Crystal record: CoSbS4 (C2/m)

This crystal was modelled from MnAsS4 (C2/m) by replacing Mn by Co, then replacing As by Sb.

How was it computed?
Our DFT code relaxed the cell in r2SCAN+rVV10, with our DFT code's soft PAW datasets, plane waves to 500 eV, Gaussian smearing of 0.02 eV. That geometry also served for the hybrid HSE06 (our DFT code). A copy was also relaxed with rVV10 (our DFT code).

Computing times, on virtual CPUs of a shared AMD EPYC server
Method | k-points | One run
r2SCAN+rVV10 (our DFT code) | 7×4×7 | 39 s on 1 CPU
r2SCAN+rVV10 (VASP) | 7×4×7 | not given
rVV10 (our DFT code) | 7×4×7 | 28 s on 1 CPU
r2SCAN (GPAW) | 7×4×7 | not given
LMBJ (VASP) | 7×4×7 | not given
HSEsol (VASP) | 4×3×4 | not given
HSE06 (our DFT code) | 4×3×4 | 43 s on 1 CPU
HSE06 (VASP) | 4×3×4 | not given
RPA@r2SCAN (VASP) | n/a | not given
One run is the wall time to compute the 6-atom cell from scratch, at fixed geometry with those k-points, plus any analysis of its bands, orbitals and charges, which differs between methods. The RPA's time for a cell covers about twenty starts of its program, on the primitive cell and several k-meshes, which count as one run.

The properties listed below are for a state with no moment on Co. Spin-orbit coupling is left out of the properties listed below, though the crystal holds Sb. The formation energy's elemental references include the S8 molecule.

What does the calculation predict?
Property | r2SCAN+rVV10 | HSE06 | rVV10
Band gap (eV) | 0.62 | 0.75 | 0.20
Formation energy (eV/atom) | −0.426 | n/a | −0.370
Volume per atom (Å³) | 19.68 | n/a | 20.19
Bulk modulus (GPa) | n/a | n/a | 45
Harmonic-mean electron mass (m_e) | 1.133 | n/a | n/a

In r2SCAN+rVV10 the gap is indirect; the valence edge is mainly S p; the conduction edge is mainly S p and Co d.

What is known of its stability?
At 0 K, r2SCAN+rVV10 finds no imaginary vibration at the zone centre. The RPA's numerical error is about 5 meV per atom in a crystal with a clear gap and 15 in one without, or at times three times that, so it doesn't resolve smaller differences. Its formation energies count from magnetic elements whose own energies can be 0.1 to 0.2 eV per atom off. In RPA@r2SCAN (VASP), at the r2SCAN+rVV10 geometry, this crystal's formation energy from the elements is −0.399 eV/atom.

Where are the atoms?
data_CoSbS4
_symmetry_space_group_name_H-M 'C2/m'
_symmetry_Int_Tables_number 12
_cell_length_a 11.497
_cell_length_b 3.477
_cell_length_c 6.004
_cell_angle_alpha 90
_cell_angle_beta 100.28
_cell_angle_gamma 90
loop_
_atom_site_label
_atom_site_fract_x
_atom_site_fract_y
_atom_site_fract_z
S1 0.1229 0 0.3429
S2 0.3897 0 0.1058
Co1 0 0 0
Sb1 0 0.5 0.5